Relaxed structures: TiNbMoCo

Films of TiNbMoCo with (100) faces were cut to different thicknesses. Each has the bulk's composition, and bare surfaces. Indices refer to the conventional cell of the ordered crystal (Imm2). The in-plane lattice was held at the bulk's, and all atoms relaxed.

TiNbMoCo (Imm2), relaxed in PBEsol:
{"group": "Imm2", "cell": {"a": 3.185, "b": 4.25, "c": 8.659}, "sites": [["Co", "2b", 0, 0.5, 0.5014], ["Mo", "2a", 0, 0, 0.2486], ["Nb", "2a", 0, 0, 0.7543], ["Ti", "2b", 0, 0.5, 0.9956]]}

The (100) surface of TiNbMoCo (Imm2), 6.4 Å film, spin-polarized, relaxed in PBEsol:
16
Lattice="4.25 0 0 0 8.6586 0 0 0 17.778" pbc="T T F"
Ti 0 4.293 6.441
Mo 2.125 2.537 6.614
Nb 2.125 6.249 6.58
Co 0 8.617 6.892
Ti 2.125 0.018 8.018
Nb 0 2.136 8.058
Mo 0 6.456 8.05
Co 2.125 4.33 8.203
Co 0 0.001 9.575
Mo 2.125 2.126 9.728
Nb 2.125 6.465 9.72
Ti 0 4.347 9.76
Co 2.125 4.288 10.886
Nb 0 1.92 11.198
Mo 0 6.866 11.164
Ti 2.125 8.622 11.337

The (100) surface of TiNbMoCo (Imm2), 8.0 Å film, spin-polarized, relaxed in PBEsol:
20
Lattice="4.25 0 0 0 8.6586 0 0 0 19.3707" pbc="T T F"
Nb 2.125 6.641 6.536
Mo 2.125 1.859 6.645
Ti 0 4.364 6.574
Co 0 8.653 6.881
Co 2.125 4.349 7.815
Mo 0 6.492 8.031
Nb 0 2.173 8.09
Ti 2.125 0.043 8.198
Mo 2.125 2.38 9.685
Ti 0 4.393 9.685
Nb 2.125 6.347 9.685
Co 0 8.647 9.685
Ti 2.125 0.043 11.172
Nb 0 2.173 11.28
Mo 0 6.492 11.34
Co 2.125 4.349 11.556
Co 0 8.653 12.49
Mo 2.125 1.859 12.726
Ti 0 4.364 12.797
Nb 2.125 6.641 12.835

The (100) surface of TiNbMoCo (Imm2), 9.6 Å film, relaxed in PBEsol:
24
Lattice="4.25 0 0 0 8.6586 0 0 0 20.9633" pbc="T T F"
Ti 0 4.306 6.376
Mo 2.125 2.693 6.615
Nb 2.125 6.172 6.612
Co 0 8.602 6.982
Ti 2.125 0.029 8.007
Nb 0 2.124 8.085
Mo 0 6.439 8.111
Co 2.125 4.335 8.349
Mo 2.125 2.129 9.705
Ti 0 4.335 9.712
Nb 2.125 6.488 9.726
Co 0 8.63 9.686
Nb 0 2.158 11.238
Ti 2.125 0.006 11.251
Co 2.125 4.301 11.277
Mo 0 6.458 11.258
Co 0 0.006 12.615
Mo 2.125 2.109 12.852
Nb 2.125 6.454 12.878
Ti 0 4.358 12.956
Co 2.125 4.272 13.982
Mo 0 7.022 14.349
Nb 0 1.842 14.352
Ti 2.125 8.636 14.587

The (100) surface of TiNbMoCo (Imm2), 11.1 Å film, relaxed in PBEsol:
28
Lattice="4.25 0 0 0 8.6586 0 0 0 22.556" pbc="T T F"
Ti 0 4.313 6.425
Mo 2.125 2.7 6.624
Nb 2.125 6.18 6.594
Co 0 8.607 6.917
Ti 2.125 0.031 7.953
Nb 0 2.12 8.082
Mo 0 6.445 8.098
Co 2.125 4.335 8.397
Co 0 8.626 9.562
Mo 2.125 2.12 9.717
Ti 0 4.338 9.736
Nb 2.125 6.506 9.711
Ti 2.125 0.009 11.278
Nb 0 2.045 11.278
Co 2.125 4.298 11.278
Mo 0 6.554 11.278
Mo 2.125 2.12 12.839
Ti 0 4.338 12.82
Nb 2.125 6.506 12.845
Co 0 8.626 12.994
Co 2.125 4.335 14.159
Nb 0 2.12 14.474
Mo 0 6.445 14.458
Ti 2.125 0.031 14.603
Co 0 8.607 15.639
Mo 2.125 2.7 15.932
Nb 2.125 6.18 15.962
Ti 0 4.313 16.131
